Trigonal InCuGaF6 from first principles

This crystal was derived from InCdGaF6 (P312) by replacing Cd by Cu.

How was it computed?
The geometry is from r2SCAN (VASP, 520 eV cutoff) under symmetry constraints. Values from PBEsol (GPAW) and the machine-learned potential PET-MAD-S 1.6 follow a separate relaxation.

Computing times, on virtual CPUs of a shared Intel Xeon server
Method | k-points | One run
r2SCAN (VASP) | 7×7×6 | not given
PBEsol (GPAW) | 7×7×6 | 1.9 min on 2 CPUs
SCAN (GPAW) | 7×7×6 | 2.3 min on 4 CPUs
PET-MAD-S 1.6 | n/a | under 1 s on 1 CPU
One run is the wall time to compute the 9-atom cell from scratch, at fixed geometry with those k-points, plus any analysis of its bands, orbitals and charges, which differs between methods.

A machine-learned potential finds that this structure, once disturbed, distorts and gains at least 25 meV per atom. Optical values are for the mean permittivity over polarisations, from direct transitions, broadened by 0.1 eV or more, and lack excitons, local fields and phonons. They have a k-mesh of their own (10×10×8), which can leave them a few per cent off. Free electrons have Gaussian fillings of 0.2 eV here, and an assumed damping of 0.1 eV. In tests on transparent crystals, the index at 589 nm was typically 11% too high in PBEsol and 6% too high in r2SCAN. In tests on known metals, the reflectance of orange or red light was typically 5 points off, but up to 30 in coloured ones such as copper and gold. A review of the runs doubts the band gap, refractive index at 589 nm and reflectance at 589 nm, as a missing or small moment may come from starting with too little spin, or none.

Where are the atoms?
{"space_group": "P312 (No. 149)", "abc_angstrom": [5.359, 5.359, 4.982], "angles": [90, 90, 120], "sites": [["F", "6l", 0.3653, 0.3239, 0.2154], ["Ga", "1e", 0.6667, 0.3333, 0], ["Cu", "1a", 0, 0, 0], ["In", "1d", 0.3333, 0.6667, 0.5]]}

What is known of its stability?
At 0 K, PET-MAD-S 1.6 finds it unstable, with imaginary vibration in a supercell of 72 atoms (down to 189i cm⁻¹).

What does the calculation predict?
Property | Method and value
Formation energy (eV/atom) | r2SCAN gives −2.261, PBEsol gives −2.012, PET-MAD-S 1.6 gives −2.262
Volume per atom (Å³) | r2SCAN gives 13.77, PBEsol gives 13.87, PET-MAD-S 1.6 gives 13.71
Reflectance at 589 nm (%) | r2SCAN gives 3.9, PBEsol gives 7.7
Refractive index at 589 nm | r2SCAN gives 1.49, PBEsol gives 1.71

It has no band gap in r2SCAN, and the states at the Fermi level are mainly Cu d and In s. The hybrid HSE06 in the program VASP has no result, as it failed a test of convergence.